WTi3N4 (Cmm2)

WTi3N4 was built from WMo3N4 (Cmm2; itself made from MoN by substitution) by replacing Mo by Ti.

How was it computed?
We optimised the atoms and lattice with plane-wave PBEsol, keeping the symmetry. For comparison we relaxed it with the hybrid HSE06 and the machine-learned potential PET-OMat-S.

Computing times, on virtual CPUs of a shared AMD EPYC server
Method | k-points | One run
PBEsol | 10×10×8 | 60 s on 1 CPU
r2SCAN | 10×10×8 | 89 s on 1 CPU
HSE06 | 8×8×7 | 79 s on 4 CPUs
PET-OMat-S | n/a | under 1 s on 1 CPU
One run is the wall time to compute the 8-atom cell from scratch, at fixed geometry with those k-points, plus any analysis of its bands, orbitals and charges, which differs between methods.

The resistivity is only the part that phonons cause in a perfect, ordered crystal, by the Boltzmann equation with harmonic phonons and no thermal expansion. In tests, half of 74 compounds measured 1.1 to 2 times r2SCAN's value, or 1.2 to 2.1 times PBEsol's, in part from their defects. A quarter measured more, carbides often several times as much, and a few about a third less than was computed. Spin-orbit coupling is left out, and can matter with W: in tests with Ta, W, Re, Ir and Pt, leaving it out put the resistivity 4 to 36% low. The mean over directions is the inverse of the mean conductivity, and is near a polycrystal's value. HSE06 tends to make a metal's bands too wide and its moments too large, so a GGA is often nearer to measurement.

Where are the atoms?
The crystal is orthorhombic (Cmm2). Its primitive cell in extended XYZ format, in Å:
8
Lattice="2.7203 -2.8484 0 2.7203 2.8484 0 0 0 4.9446" pbc="T T T"
N 1.36 1.424 3.294
N 1.376 0 0.831
N 1.36 -1.424 3.294
N 4.064 0 0.831
Ti 2.72 -1.389 0.02
Ti 0 0 2.435
Ti 2.72 1.389 0.02
W 2.72 0 2.46

What does the calculation predict?
Method | Formation energy (eV/atom) | Volume per atom (Å³) | Resistivity from phonons at 300 K (mean over directions), in μΩ cm | Bulk modulus (GPa)
PBEsol | −1.423 | 9.58 | 43.8 | 310
HSE06 | −1.322 | 9.65 | n/a | n/a
PET-OMat-S | −1.335 | 9.82 | n/a | 293

It has no band gap in PBEsol, and the states at the Fermi level are mainly Ti d. It has none in HSE06 either.

What is known of its stability?
At 0 K, PBEsol finds no imaginary vibration in a supercell of 216 atoms.